Relaxed structures: NaLiWO4

In NaLiWO4, every Na atom was replaced by K, Ag or Cs. Each began in the structure of NaLiWO4, and the atoms and the lattice relaxed within its symmetry.

NaLiWO4 (I-4), relaxed in PBEsol (VASP):
{"group": "I-4", "cell": {"a": 5.249, "c": 8.271}, "sites": [["Li", "2b", 0, 0, 0.5], ["Na", "2a", 0, 0, 0], ["O", "8g", 0.1666, 0.277, 0.6246], ["W", "2d", 0, 0.5, 0.75]]}

NaLiWO4 (I-4), relaxed in PBE0 (VASP):
{"group": "I-4", "cell": {"a": 5.25, "c": 8.344}, "sites": [["Li", "2b", 0, 0, 0.5], ["Na", "2a", 0, 0, 0], ["O", "8g", 0.1644, 0.2786, 0.6259], ["W", "2d", 0, 0.5, 0.75]]}

NaLiWO4 (I-4), relaxed in WC (SIESTA):
{"group": "I-4", "cell": {"a": 5.313, "c": 8.235}, "sites": [["Li", "2b", 0, 0, 0.5], ["Na", "2a", 0, 0, 0], ["O", "8g", 0.1664, 0.2796, 0.6248], ["W", "2d", 0, 0.5, 0.75]]}

KLiWO4 (I-4), relaxed in PBEsol (VASP):
{"group": "I-4", "cell": {"a": 5.654, "c": 8.364}, "sites": [["K", "2a", 0, 0, 0], ["Li", "2b", 0, 0, 0.5], ["O", "8g", 0.1191, 0.2692, 0.6274], ["W", "2d", 0, 0.5, 0.75]]}

KLiWO4 (I-4), relaxed in PBE0 (VASP):
{"group": "I-4", "cell": {"a": 5.686, "c": 8.412}, "sites": [["K", "2a", 0, 0, 0], ["Li", "2b", 0, 0, 0.5], ["O", "8g", 0.1136, 0.2703, 0.6286], ["W", "2d", 0, 0.5, 0.75]]}

KLiWO4 (I-4), relaxed in WC (SIESTA):
{"group": "I-4", "cell": {"a": 5.7, "c": 8.304}, "sites": [["K", "2a", 0, 0, 0], ["Li", "2b", 0, 0, 0.5], ["O", "8g", 0.1223, 0.2723, 0.6271], ["W", "2d", 0, 0.5, 0.75]]}

AgLiWO4 (I-4), relaxed in r2SCAN (VASP):
{"group": "I-4", "cell": {"a": 5.073, "c": 8.597}, "sites": [["Ag", "2a", 0, 0, 0], ["Li", "2b", 0, 0, 0.5], ["O", "8g", 0.1671, 0.2658, 0.6286], ["W", "2d", 0, 0.5, 0.75]]}

AgLiWO4 (I-4), relaxed in PBE0 (VASP):
{"group": "I-4", "cell": {"a": 5.168, "c": 8.553}, "sites": [["Ag", "2a", 0, 0, 0], ["Li", "2b", 0, 0, 0.5], ["O", "8g", 0.1615, 0.2712, 0.6283], ["W", "2d", 0, 0.5, 0.75]]}

AgLiWO4 (I-4), relaxed in HSE06 (VASP):
{"group": "I-4", "cell": {"a": 5.171, "c": 8.559}, "sites": [["Ag", "2a", 0, 0, 0], ["Li", "2b", 0, 0, 0.5], ["O", "8g", 0.1613, 0.2713, 0.6283], ["W", "2d", 0, 0.5, 0.75]]}

AgLiWO4 (I-4), relaxed in WC (SIESTA):
{"group": "I-4", "cell": {"a": 5.069, "c": 8.649}, "sites": [["Ag", "2a", 0, 0, 0], ["Li", "2b", 0, 0, 0.5], ["O", "8g", 0.1727, 0.2675, 0.6299], ["W", "2d", 0, 0.5, 0.75]]}

CsLiWO4 (I-4), unstable to distortion according to a learned potential, relaxed in PBEsol (VASP):
{"group": "I-4", "cell": {"a": 5.973, "c": 8.531}, "sites": [["Cs", "2a", 0, 0, 0], ["Li", "2b", 0, 0, 0.5], ["O", "8g", 0.067, 0.2636, 0.6297], ["W", "2d", 0, 0.5, 0.75]]}

CsLiWO4 (I-4), unstable to distortion according to a learned potential, relaxed in r2SCAN (VASP):
{"group": "I-4", "cell": {"a": 6.008, "c": 8.535}, "sites": [["Cs", "2a", 0, 0, 0], ["Li", "2b", 0, 0, 0.5], ["O", "8g", 0.0575, 0.263, 0.6298], ["W", "2d", 0, 0.5, 0.75]]}

CsLiWO4 (I-4), unstable to distortion according to a learned potential, relaxed in PBE0 (VASP):
{"group": "I-4", "cell": {"a": 6.026, "c": 8.583}, "sites": [["Cs", "2a", 0, 0, 0], ["Li", "2b", 0, 0, 0.5], ["O", "8g", 0.0555, 0.2649, 0.6309], ["W", "2d", 0, 0.5, 0.75]]}

CsLiWO4 (I-4), unstable to distortion according to a learned potential, relaxed in HSE06 (VASP):
{"group": "I-4", "cell": {"a": 6.028, "c": 8.596}, "sites": [["Cs", "2a", 0, 0, 0], ["Li", "2b", 0, 0, 0.5], ["O", "8g", 0.0549, 0.2648, 0.6311], ["W", "2d", 0, 0.5, 0.75]]}

CsLiWO4 (I-4), unstable to distortion according to a learned potential, relaxed in WC (SIESTA):
{"group": "I-4", "cell": {"a": 6.002, "c": 8.506}, "sites": [["Cs", "2a", 0, 0, 0], ["Li", "2b", 0, 0, 0.5], ["O", "8g", 0.0733, 0.2662, 0.6297], ["W", "2d", 0, 0.5, 0.75]]}

AgLiWO4 (I-4), held on the lattice of NaLiWO4, relaxed in PBEsol (VASP):
{"group": "I-4", "cell": {"a": 5.249, "c": 8.272}, "sites": [["Ag", "2a", 0, 0, 0], ["Li", "2b", 0, 0, 0.5], ["O", "8g", 0.1672, 0.2768, 0.6236], ["W", "2d", 0, 0.5, 0.75]]}

AgLiWO4 (I-4), held on the lattice of NaLiWO4, relaxed in r2SCAN (VASP):
{"group": "I-4", "cell": {"a": 5.215, "c": 8.254}, "sites": [["Ag", "2a", 0, 0, 0], ["Li", "2b", 0, 0, 0.5], ["O", "8g", 0.1638, 0.2715, 0.6247], ["W", "2d", 0, 0.5, 0.75]]}

AgLiWO4 (I-4), held on the lattice of NaLiWO4, relaxed in PBE0 (VASP):
{"group": "I-4", "cell": {"a": 5.25, "c": 8.346}, "sites": [["Ag", "2a", 0, 0, 0], ["Li", "2b", 0, 0, 0.5], ["O", "8g", 0.1597, 0.2742, 0.626], ["W", "2d", 0, 0.5, 0.75]]}

AgLiWO4 (I-4), held on the lattice of NaLiWO4, relaxed in HSE06 (VASP):
{"group": "I-4", "cell": {"a": 5.248, "c": 8.355}, "sites": [["Ag", "2a", 0, 0, 0], ["Li", "2b", 0, 0, 0.5], ["O", "8g", 0.1596, 0.2741, 0.6261], ["W", "2d", 0, 0.5, 0.75]]}

AgLiWO4 (I-4), held on the lattice of NaLiWO4, relaxed in WC (SIESTA):
{"group": "I-4", "cell": {"a": 5.315, "c": 8.23}, "sites": [["Ag", "2a", 0, 0, 0], ["Li", "2b", 0, 0, 0.5], ["O", "8g", 0.1665, 0.2787, 0.6242], ["W", "2d", 0, 0.5, 0.75]]}
